Computed properties of InAl2 (Immm)

This crystal was built from GaAl2 (Immm; itself made from Al by substitution) by replacing Ga by In.

Method
VASP relaxed the cell in PBE, with PBE PAW potentials (Al, In_d), a 450 eV cutoff, Gaussian smearing of 0.1 eV. A copy was also relaxed with the machine-learned potential PET-MAD-S 1.6.

Computing times, on virtual CPUs of a shared server
Method | k-points | One run
PBE (VASP) | 13×13×13 | 3.1 min on 1 CPU
PET-MAD-S 1.6 | n/a | under 1 s on 1 CPU
One run is the wall time to compute the 3-atom cell from scratch, at fixed geometry with those k-points, plus any analysis of its bands, orbitals and charges, which differs between methods.

The density of states is a broadened average over interpolated bands, and can be 20% or more from the value at the Fermi level itself. The Fermi velocity is from interpolated bands, which at times puts it 10 to 20% too low. A review of the runs doubts the density of states and mean Fermi velocity from PBE (VASP), as the k-mesh, or the interpolation on it, may be too coarse.

Structure
The crystal is orthorhombic, Immm (No. 71), with a = 3.080 Å, b = 3.973 Å, c = 10.048 Å. Its sites are Al 4i (0, 0, 0.1856); In 2c (0, 0, 1/2).

Properties
Property | PBE | PET-MAD-S 1.6
Formation energy (eV/atom) | 0.155 | 0.149
Volume per atom (Å³) | 20.49 | 19.28
Bulk modulus (GPa) | n/a | 62
Density of states at E_F (states/eV per atom) | 0.46 | n/a
Mean Fermi velocity (10⁵ m/s) | 12.8 | n/a

It has no band gap in PBE, and the states at the Fermi level are mainly Al p, In p and Al s.

Stability
At 0 K, PET-MAD-S 1.6 finds no imaginary vibration in a supercell of 48 atoms. In PBE it is unstable against its elements.